NaBr2Cl (P4/mmm)

This crystal was derived from CsBr2Cl (P4/mmm; itself made from CsBr2F by substitution) by replacing Cs by Na.

How was it computed?
VASP relaxed the cell in PBEsol, with PBE PAW potentials (Na_pv, Cl, Br), a 450 eV cutoff, Gaussian smearing of 0.02 eV. That geometry also served for the hybrid HSE06@PBE (GPAW). A copy was also relaxed with the machine-learned potential PET-MAD-S 1.6.

Computing times, on virtual CPUs of a shared server
Method | k-points | One run
PBEsol (VASP) | 7×7×4 | not given
HSE06@PBE (GPAW) | 4×4×2 | 66 s on 2 CPUs
PET-MAD-S 1.6 | n/a | under 1 s on 1 CPU
One run is the wall time to compute the 4-atom cell from scratch, at fixed geometry with those k-points, plus any analysis of its bands, orbitals and charges, which differs between methods.

The cell's proportions changed by 24% as it relaxed. A machine-learned potential finds that this structure, once disturbed, distorts and gains at least 27 meV per atom. The formation energy's elemental references include the Br2 molecule.

Where are the atoms?
{"space_group": "P4/mmm (No. 123)", "abc_angstrom": [3.937, 3.937, 8.126], "angles": [90, 90, 90], "sites": [["Cl", "1c", 0.5, 0.5, 0], ["Br", "2h", 0.5, 0.5, 0.3553], ["Na", "1a", 0, 0, 0]]}

Na has 4 Cl at 2.78 Å.

What is known of its stability?
At 0 K, PET-MAD-S 1.6 finds almost no stiffness against one strain.

What does the calculation predict?
Band gap (eV): PBEsol gives 1.05, HSE06@PBE gives 2.31
Formation energy (eV/atom): PBEsol gives −0.953, PET-MAD-S 1.6 gives −1.075
Volume per atom (Å³): PBEsol gives 31.48, PET-MAD-S 1.6 gives 32.65
Harmonic-mean electron mass (m_e): PBEsol gives 0.305
Harmonic-mean hole mass (m_e): PBEsol gives 1.60

In PBEsol the gap is indirect; the valence edge is mainly Br p; the conduction edge is mainly Br p.